Relaxed structures: Ba3Ag8Ga3

One point defect at a time was put into Ba3Ag8Ga3: Ag vacancy (next to 4 Ag, 5 Ba and 1 Ga); Ba vacancy (18-fold site). The perfect cell has 28 atoms. Its lattice was held, and the atoms relaxed.

Ba3Ag8Ga3 (P-1), relaxed in r2SCAN:
{"group": "P-1", "cell": {"a": 4.737, "b": 8.899, "c": 9.133, "alpha": 66.07, "beta": 74.98, "gamma": 74.61}, "sites": [["Ag", "2i", 0.1075, 0.1753, 0.6096], ["Ag", "2i", 0.1326, 0.5767, 0.1571], ["Ag", "2i", 0.355, 0.0192, 0.2716], ["Ag", "2i", 0.4881, 0.3245, 0.6998], ["Ba", "1a", 0, 0, 0], ["Ba", "2i", 0.2946, 0.7264, 0.6832], ["Ga", "1g", 0, 0.5, 0.5], ["Ga", "2i", 0.3288, 0.336, 0.0084]]}

A neutral Ag vacancy (next to 4 Ag, 5 Ba and 1 Ga) in Ba3Ag8Ga3 (P-1), 28-atom cell, relaxed in r2SCAN:
27
Lattice="-3.1163 -2.3692 -8.2523 -8.5805 -2.3718 -0.0781 0.0039 9.4737 -0.0004" pbc="T T T"
Ga -8.897 -2.433 -8.291
Ga -6.066 0.131 -8.187
Ga -8.709 2.33 -8.084
Ba -3.089 7.019 -8.137
Ag -6.316 -2.312 -7.156
Ag -6.223 2.462 -6.855
Ag -10.851 -2.337 -6.172
Ag -10.551 2.326 -5.957
Ag -4.851 4.945 -5.94
Ba -8.26 4.889 -5.723
Ba -8.482 -0.161 -5.568
Ag -5.088 -0.01 -5.647
Ag -3.681 2.453 -5.271
Ag -3.086 7.114 -4.766
Ga -5.67 -2.285 -4.349
Ga -5.985 2.229 -3.94
Ag -8.575 2.511 -3.643
Ag -7.94 -2.528 -3.11
Ag -6.504 -0.072 -2.658
Ba -3.149 0.246 -2.607
Ba -3.423 4.602 -2.646
Ag -1.128 7.163 -2.356
Ag -6.796 4.519 -2.33
Ag -5.409 7.041 -1.367
Ag -5.407 2.305 -1.16
Ba -8.626 2.266 -0.309
Ga -2.909 7.106 -0.201

A neutral Ag vacancy (next to 4 Ag, 5 Ba and 1 Ga) in Ba3Ag8Ga3 (P-1), 28-atom cell, relaxed in PBEsol:
27
Lattice="-2.8918 -2.3735 -7.8918 -8.4042 -2.3707 0.0907 -0.0004 9.4846 0.003" pbc="T T T"
Ga -8.569 -2.418 -7.807
Ga -5.748 0.095 -7.753
Ba -2.872 7.035 -7.799
Ga -8.42 2.35 -7.65
Ag -6.015 -2.343 -6.697
Ag -5.949 2.447 -6.486
Ag -10.435 -2.363 -5.662
Ag -4.635 4.894 -5.555
Ag -10.225 2.346 -5.511
Ba -7.998 4.849 -5.401
Ba -8.188 -0.122 -5.29
Ag -4.808 -0.047 -5.272
Ag -3.404 2.417 -4.963
Ag -2.971 7.121 -4.516
Ga -5.512 -2.334 -4
Ga -5.736 2.288 -3.759
Ag -8.285 2.462 -3.317
Ag -7.876 -2.465 -2.937
Ag -6.433 -0.005 -2.468
Ba -3.059 0.231 -2.385
Ba -3.261 4.595 -2.427
Ag -1.076 7.147 -2.295
Ag -6.622 4.608 -2.209
Ag -5.302 7.083 -1.264
Ag -5.309 2.331 -1.07
Ba -8.427 2.306 -0.092
Ga -2.829 7.114 -0.141

A neutral Ba vacancy (18-fold site) in Ba3Ag8Ga3 (P-1), 28-atom cell, relaxed in r2SCAN:
27
Lattice="-3.1163 -2.3692 -8.2523 -8.5805 -2.3718 -0.0781 0.0039 9.4737 -0.0004" pbc="T T T"
Ga -8.725 -2.348 -8.299
Ga -8.786 2.331 -8.249
Ag -6.175 -2.362 -7.062
Ag -6.331 2.365 -6.965
Ag -10.837 -2.443 -6.422
Ag -10.794 2.396 -6.329
Ag -5.1 0.042 -5.701
Ag -5.135 4.684 -5.667
Ba -8.458 -0.093 -5.603
Ba -8.524 4.807 -5.643
Ag -3.629 7.089 -5.612
Ag -3.416 2.353 -5.099
Ga -5.848 -2.371 -4.165
Ga -5.846 2.366 -4.165
Ag -8.277 2.38 -3.231
Ag -8.064 -2.357 -2.719
Ba -3.169 -0.074 -2.688
Ag -6.558 0.048 -2.664
Ba -3.234 4.826 -2.728
Ag -6.593 4.69 -2.63
Ag -0.899 2.337 -2.002
Ag -0.856 7.176 -1.909
Ag -5.362 2.367 -1.366
Ag -5.518 7.094 -1.269
Ga -2.907 2.402 -0.082
Ba 0.002 4.737 0
Ga -2.967 7.08 -0.032

A neutral Ba vacancy (18-fold site) in Ba3Ag8Ga3 (P-1), 28-atom cell, relaxed in PBEsol:
27
Lattice="-2.8918 -2.3735 -7.8918 -8.4042 -2.3707 0.0907 -0.0004 9.4846 0.003" pbc="T T T"
Ga -8.524 2.338 -7.761
Ga -5.718 4.723 -7.848
Ag -5.923 -2.363 -6.681
Ag -6.053 2.364 -6.592
Ag -10.524 -2.435 -5.955
Ag -10.421 2.369 -5.761
Ba -8.165 -0.115 -5.32
Ag -4.864 0.039 -5.328
Ag -4.889 4.679 -5.295
Ba -8.253 4.836 -5.337
Ag -3.418 7.083 -5.312
Ag -3.176 2.347 -4.731
Ga -5.648 -2.372 -3.901
Ga -5.648 2.37 -3.899
Ag -8.12 2.394 -3.067
Ag -7.879 -2.343 -2.486
Ba -3.044 -0.096 -2.461
Ag -6.407 0.061 -2.503
Ag -6.432 4.701 -2.47
Ba -3.131 4.855 -2.478
Ag -0.875 2.371 -2.037
Ag -0.772 7.176 -1.843
Ag -5.244 2.376 -1.207
Ag -5.374 7.103 -1.117
Ga -5.579 0.018 0.05
Ga -2.772 2.402 -0.037
Ba 0 4.742 0.001
